Relaxed structures: Cs2PbSnI6

In Cs2PbSnI6, every Pb atom was replaced by Zn, Ge or Ba. Each began in the structure of Cs2PbSnI6, and the atoms and the lattice relaxed within its symmetry.

Cs2GeSnI6 (P4/m), unstable to distortion according to a learned potential, relaxed in PBEsol (Quantum ESPRESSO):
{"group": "P4/m", "cell": {"a": 8.37, "c": 6.102}, "sites": [["Cs", "2e", 0, 0.5, 0], ["Ge", "1b", 0, 0, 0.5], ["I", "1a", 0, 0, 0], ["I", "1c", 0.5, 0.5, 0], ["I", "4k", 0.199, 0.2877, 0.5], ["Sn", "1d", 0.5, 0.5, 0.5]]}

Cs2BaSnI6 (P4/m), held on the lattice of Cs2PbSnI6, relaxed in PBEsol (Quantum ESPRESSO):
{"group": "P4/m", "cell": {"a": 8.55, "c": 6.314}, "sites": [["Ba", "1b", 0, 0, 0.5], ["Cs", "2e", 0, 0.5, 0], ["I", "1a", 0, 0, 0], ["I", "1c", 0.5, 0.5, 0], ["I", "4k", 0.1788, 0.3415, 0.5], ["Sn", "1d", 0.5, 0.5, 0.5]]}
